Relaxed structures: Sc2OSSe

Films of Sc2OSSe with (11-20) faces were cut to different thicknesses. Each has the bulk's composition, and bare surfaces. Indices refer to the conventional cell of the ordered crystal (P63mc). The in-plane lattice was held at the bulk's, and all atoms relaxed.

The (11-20) surface of Sc2OSSe (P63mc), 3.6 Å film, relaxed in PBEsol (Quantum ESPRESSO):
20
Lattice="15.9484 0 0 0 6.1405 0 0 0 14.776" pbc="T T F"
Se 14.885 1.668 5.885
Se 6.911 4.473 5.885
S 4.231 1.605 6.039
S 12.205 4.535 6.039
Sc 1.642 1.345 6.485
Sc 9.616 4.796 6.485
O 9.593 0.479 6.899
O 1.619 5.662 6.899
Sc 13.507 0.027 7.269
Sc 5.533 6.114 7.269
Sc 5.533 3.043 7.507
Sc 13.507 3.097 7.507
O 1.619 2.591 7.877
O 9.593 3.549 7.877
Sc 9.616 1.726 8.291
Sc 1.642 4.415 8.291
S 12.205 1.465 8.737
S 4.231 4.675 8.737
Se 6.911 1.403 8.891
Se 14.885 4.738 8.891

The (11-20) surface of Sc2OSSe (P63mc), 5.3 Å film, relaxed in PBEsol (Quantum ESPRESSO):
30
Lattice="15.9484 0 0 0 6.1405 0 0 0 16.5519" pbc="T T F"
Se 14.983 2.08 6.053
Se 7.009 4.061 6.053
S 4.146 1.952 6.213
S 12.12 4.188 6.213
Sc 13.485 0.072 6.48
Sc 5.511 6.068 6.48
Sc 1.632 1.508 6.596
Sc 9.606 4.633 6.596
O 9.634 0.338 6.748
O 1.66 5.802 6.748
Se 6.997 0.955 8.276
S 12.183 1.06 8.276
Sc 9.635 1.484 8.276
O 1.629 2.549 8.276
Sc 5.395 2.946 8.276
Sc 13.37 3.194 8.276
O 9.604 3.592 8.276
Sc 1.661 4.656 8.276
S 4.209 5.081 8.276
Se 14.971 5.185 8.276
O 9.634 0.338 9.804
O 1.66 5.802 9.804
Sc 1.632 1.508 9.955
Sc 9.606 4.633 9.955
Sc 13.485 0.072 10.072
Sc 5.511 6.068 10.072
S 4.146 1.952 10.339
S 12.12 4.188 10.339
Se 14.983 2.08 10.498
Se 7.009 4.061 10.498

The (11-20) surface of Sc2OSSe (P63mc), 7.1 Å film, relaxed in PBEsol (Quantum ESPRESSO):
40
Lattice="15.9484 0 0 0 6.1405 0 0 0 18.3279" pbc="T T F"
Se 14.946 1.985 5.902
Se 6.972 4.156 5.902
S 4.15 1.95 6.03
S 12.125 4.191 6.03
Sc 5.532 0.016 6.535
Sc 1.632 1.98 6.524
Sc 9.606 4.161 6.524
Sc 13.507 6.124 6.535
O 9.642 2.829 7.842
O 1.668 3.312 7.842
O 1.618 0.695 7.882
O 9.592 5.445 7.882
Sc 5.451 3.071 7.987
Sc 13.425 3.069 7.987
Se 7.004 1.023 8.297
S 12.157 0.954 8.289
Se 14.978 5.118 8.297
S 4.183 5.186 8.289
Sc 9.637 1.079 8.825
Sc 1.663 5.062 8.825
Sc 1.663 1.992 9.503
Sc 9.637 4.149 9.503
Se 14.978 2.047 10.031
S 4.183 2.116 10.039
S 12.157 4.024 10.039
Se 7.004 4.093 10.031
Sc 5.451 0.001 10.341
Sc 13.425 6.139 10.341
O 9.592 2.375 10.446
O 1.618 3.766 10.446
O 1.668 0.241 10.485
O 9.642 5.899 10.485
Sc 9.606 1.09 11.804
Sc 5.532 3.087 11.793
Sc 13.507 3.054 11.793
Sc 1.632 5.05 11.804
S 12.125 1.12 12.298
S 4.15 5.02 12.298
Se 6.972 1.086 12.426
Se 14.946 5.055 12.426
